Crystal record: ZrNbHfCN2 (P4/mmm)

This crystal was modelled from Ti2HfCN2 (I4/mmm; itself made from TiN by substitution) by replacing Ti by Nb, then making a 1 + 1 superlattice of Nb and Zr (100) planes.

Structure relaxed by PBE in the program VASP. Relaxed separately: the machine-learned potential PET-OMat-S.

Computing times, on virtual CPUs of a shared server
Method | k-points | One run
PBE (VASP) | 11×11×3 | 3.2 min on 2 CPUs
rSCAN (VASP) | 11×11×3 | 3.9 min on 4 CPUs
PET-OMat-S | n/a | under 1 s on 1 CPU
One run is the wall time to compute the 12-atom cell from scratch, at fixed geometry with those k-points, plus any analysis of its bands, orbitals and charges, which differs between methods.

The density of states is a broadened average over interpolated bands, and can be 20% or more from the value at the Fermi level itself. The formation energy's elemental references include diamond-cubic C.

data_ZrNbHfCN2
_symmetry_space_group_name_H-M 'P4/mmm'
_symmetry_Int_Tables_number 123
_cell_length_a 3.221
_cell_length_b 3.221
_cell_length_c 13.653
_cell_angle_alpha 90
_cell_angle_beta 90
_cell_angle_gamma 90
loop_
_atom_site_label
_atom_site_fract_x
_atom_site_fract_y
_atom_site_fract_z
C1 0 0 0.5
C2 0.5 0.5 0
N1 0 0 0.1643
N2 0.5 0.5 0.3293
Zr1 0 0 0.3322
Nb1 0.5 0.5 0.1583
Hf1 0 0 0
Hf2 0.5 0.5 0.5

Method | Formation energy (eV/atom) | Volume per atom (Å³) | Bulk modulus (GPa) | Density of states within 0.4 eV of E_F (states/eV per atom)
PBE | −1.296 | 11.80 | n/a | 0.34
PET-OMat-S | −1.295 | 11.88 | 249 | n/a

It has no band gap in PBE, and the states at the Fermi level are mainly Nb d and Zr d.

At 0 K, PET-OMat-S finds it unstable, with imaginary vibration in a supercell of 48 atoms (down to 82i cm⁻¹).